V4Rh (C2/m)

The starting structure is a calculated one from the Alexandria database (agm005545201).

How was it computed?
Our DFT code relaxed the cell in r2SCAN, with our DFT code's soft PAW datasets, plane waves to 500 eV, Gaussian smearing of 0.1 eV. A copy was also relaxed with the hybrid HSE06 (our DFT code) and PBEsol (our DFT code).

Computing times, on virtual CPUs of a shared AMD EPYC server
Method | k-points | One run
r2SCAN (our DFT code) | 10×10×14 | 88 s on 1 CPU
PBEsol (our DFT code) | 10×10×14 | 60 s on 1 CPU
r2SCAN+rVV10 (our DFT code) | 10×10×14 | 58 s on 1 CPU
HSE06 (our DFT code) | 8×8×11 | 42 s on 6 CPUs
RPA@r2SCAN (VASP) | n/a | not given
One run is the wall time to compute the 5-atom cell from scratch, at fixed geometry with those k-points, plus any analysis of its bands, orbitals and charges, which differs between methods. The RPA's time for a cell covers about twenty starts of its program, on the primitive cell and several k-meshes, which count as one run.

HSE06 tends to make a metal's bands too wide and its moments too large, so a GGA is often nearer to measurement. The density of states is a broadened average over interpolated bands, and can be 20% or more from the value at the Fermi level itself.

Where are the atoms?
data_V4Rh
_symmetry_space_group_name_H-M 'C2/m'
_symmetry_Int_Tables_number 12
_cell_length_a 11.995
_cell_length_b 4.161
_cell_length_c 2.67
_cell_angle_alpha 90
_cell_angle_beta 97.22
_cell_angle_gamma 90
loop_
_atom_site_label
_atom_site_fract_x
_atom_site_fract_y
_atom_site_fract_z
V1 0.7951 0 0.1961
V2 0.3995 0 0.5844
Rh1 0 0 0

What is known of its stability?
At 0 K, r2SCAN finds no imaginary vibration at the zone centre. The RPA's numerical error is about 5 meV per atom in a crystal with a clear gap and 15 in one without, or at times three times that, so it doesn't resolve smaller differences. In RPA@r2SCAN (VASP), at the r2SCAN geometry, this crystal's formation energy from the elements is −0.221 eV/atom.

What does the calculation predict?
Property | r2SCAN | HSE06 | PBEsol
Formation energy (eV/atom) | −0.253 | −0.319 | −0.229
Volume per atom (Å³) | 13.22 | 13.03 | 12.96
Bulk modulus (GPa) | n/a | n/a | 226
Density of states at E_F (states/eV per atom) | 0.79 | 0.51 | 0.84
Shear modulus (GPa) | n/a | n/a | 87
Debye temperature from elasticity (K) | n/a | n/a | 473

It has no band gap in r2SCAN, and the states at the Fermi level are mainly V d. It has none in HSE06 either.